Relaxed structures: PtNi3O6

Biaxial strain was applied to PtNi3O6 in the (0001) plane. Positive strain is tensile. The atoms and the rest of the lattice relaxed, so that the only stress is the imposed one.

PtNi3O6 (R3), +1% biaxial strain in the (0001) plane, spin-polarized, relaxed in r2SCAN:
{"group": "R3", "cell": {"a": 5.041, "c": 13.342}, "sites": [["Ni", "3a", 0, 0, 0.5108], ["Ni", "3a", 0, 0, 0.7962], ["Ni", "3a", 0, 0, 0.9956], ["O", "9b", 0.0286, 0.6859, 0.0675], ["O", "9b", 0.0394, 0.3687, 0.5724], ["Pt", "3a", 0, 0, 0.3087]]}

PtNi3O6 (R3), +1% biaxial strain in the (0001) plane, spin-polarized, relaxed in PBEsol:
{"group": "R3", "cell": {"a": 5.017, "c": 13.213}, "sites": [["Ni", "3a", 0, 0, 0.0021], ["Ni", "3a", 0, 0, 0.2018], ["Ni", "3a", 0, 0, 0.4913], ["O", "9b", 0.0068, 0.3006, 0.0963], ["O", "9b", 0.0123, 0.6938, 0.5973], ["Pt", "3a", 0, 0, 0.693]]}

PtNi3O6 (R3), +1% biaxial strain in the (0001) plane, spin-polarized, relaxed in r2SCAN+rVV10:
{"group": "R3", "cell": {"a": 5.03, "c": 13.274}, "sites": [["Ni", "3a", 0, 0, 0.5107], ["Ni", "3a", 0, 0, 0.7961], ["Ni", "3a", 0, 0, 0.9958], ["O", "9b", 0.0284, 0.686, 0.0677], ["O", "9b", 0.0397, 0.3684, 0.5722], ["Pt", "3a", 0, 0, 0.3085]]}

PtNi3O6 (R3), +1% biaxial strain in the (0001) plane, spin-polarized, relaxed in HSE06:
{"group": "R3", "cell": {"a": 5.033, "c": 13.462}, "sites": [["Ni", "3a", 0, 0, 0.5127], ["Ni", "3a", 0, 0, 0.7952], ["Ni", "3a", 0, 0, 0.9937], ["O", "9b", 0.0006, 0.2941, 0.9079], ["O", "9b", 0.0298, 0.6915, 0.065], ["Pt", "3a", 0, 0, 0.3105]]}

PtNi3O6 (R3), +2% biaxial strain in the (0001) plane, spin-polarized, relaxed in r2SCAN:
{"group": "R3", "cell": {"a": 5.091, "c": 13.201}, "sites": [["Ni", "3a", 0, 0, 0.5122], ["Ni", "3a", 0, 0, 0.7953], ["Ni", "3a", 0, 0, 0.9959], ["O", "9b", 0.029, 0.6855, 0.0673], ["O", "9b", 0.0397, 0.3695, 0.5724], ["Pt", "3a", 0, 0, 0.3084]]}

PtNi3O6 (R3), +2% biaxial strain in the (0001) plane, spin-polarized, relaxed in PBEsol:
{"group": "R3", "cell": {"a": 5.067, "c": 13.058}, "sites": [["Ni", "3a", 0, 0, 0.5101], ["Ni", "3a", 0, 0, 0.7973], ["Ni", "3a", 0, 0, 0.9982], ["O", "9b", 0.0275, 0.6786, 0.0692], ["O", "9b", 0.0397, 0.3669, 0.5704], ["Pt", "3a", 0, 0, 0.3066]]}

PtNi3O6 (R3), +2% biaxial strain in the (0001) plane, spin-polarized, relaxed in r2SCAN+rVV10:
{"group": "R3", "cell": {"a": 5.08, "c": 13.129}, "sites": [["Ni", "3a", 0, 0, 0.5121], ["Ni", "3a", 0, 0, 0.7951], ["Ni", "3a", 0, 0, 0.9961], ["O", "9b", 0.0288, 0.6856, 0.0676], ["O", "9b", 0.0399, 0.3692, 0.5722], ["Pt", "3a", 0, 0, 0.3081]]}

PtNi3O6 (R3), +2% biaxial strain in the (0001) plane, spin-polarized, relaxed in HSE06:
{"group": "R3", "cell": {"a": 5.083, "c": 13.33}, "sites": [["Ni", "3a", 0, 0, 0.0061], ["Ni", "3a", 0, 0, 0.2057], ["Ni", "3a", 0, 0, 0.486], ["O", "9b", 0.0058, 0.6421, 0.2684], ["O", "9b", 0.0405, 0.3728, 0.7588], ["Pt", "3a", 0, 0, 0.6898]]}

PtNi3O6 (R3), +3% biaxial strain in the (0001) plane, spin-polarized, relaxed in r2SCAN:
{"group": "R3", "cell": {"a": 5.141, "c": 13.062}, "sites": [["Ni", "3a", 0, 0, 0.0039], ["Ni", "3a", 0, 0, 0.2056], ["Ni", "3a", 0, 0, 0.4865], ["O", "9b", 0.003, 0.2965, 0.0943], ["O", "9b", 0.011, 0.6483, 0.2661], ["Pt", "3a", 0, 0, 0.6919]]}

PtNi3O6 (R3), +3% biaxial strain in the (0001) plane, spin-polarized, relaxed in PBEsol:
{"group": "R3", "cell": {"a": 5.117, "c": 12.902}, "sites": [["Ni", "3a", 0, 0, 0.5116], ["Ni", "3a", 0, 0, 0.7963], ["Ni", "3a", 0, 0, 0.9985], ["O", "9b", 0.0277, 0.6782, 0.069], ["O", "9b", 0.0398, 0.3677, 0.5704], ["Pt", "3a", 0, 0, 0.3062]]}

PtNi3O6 (R3), +3% biaxial strain in the (0001) plane, spin-polarized, relaxed in r2SCAN+rVV10:
{"group": "R3", "cell": {"a": 5.13, "c": 12.987}, "sites": [["Ni", "3a", 0, 0, 0.0036], ["Ni", "3a", 0, 0, 0.2058], ["Ni", "3a", 0, 0, 0.4865], ["O", "9b", 0.0035, 0.2967, 0.0945], ["O", "9b", 0.0107, 0.6482, 0.2658], ["Pt", "3a", 0, 0, 0.6922]]}

PtNi3O6 (R3), +3% biaxial strain in the (0001) plane, other dimensions held, spin-polarized, relaxed in r2SCAN:
{"group": "R3", "cell": {"a": 5.141, "c": 13.486}, "sites": [["Ni", "3a", 0, 0, 0.0049], ["Ni", "3a", 0, 0, 0.2045], ["Ni", "3a", 0, 0, 0.4873], ["O", "9b", 0.0017, 0.296, 0.0936], ["O", "9b", 0.0113, 0.6478, 0.2669], ["Pt", "3a", 0, 0, 0.6907]]}

PtNi3O6 (R3), +3% biaxial strain in the (0001) plane, other dimensions held, spin-polarized, relaxed in PBEsol:
{"group": "R3", "cell": {"a": 5.117, "c": 13.37}, "sites": [["Ni", "3a", 0, 0, 0.5104], ["Ni", "3a", 0, 0, 0.7976], ["Ni", "3a", 0, 0, 0.9971], ["O", "9b", 0.0289, 0.6787, 0.0683], ["O", "9b", 0.0389, 0.3681, 0.5711], ["Pt", "3a", 0, 0, 0.3076]]}
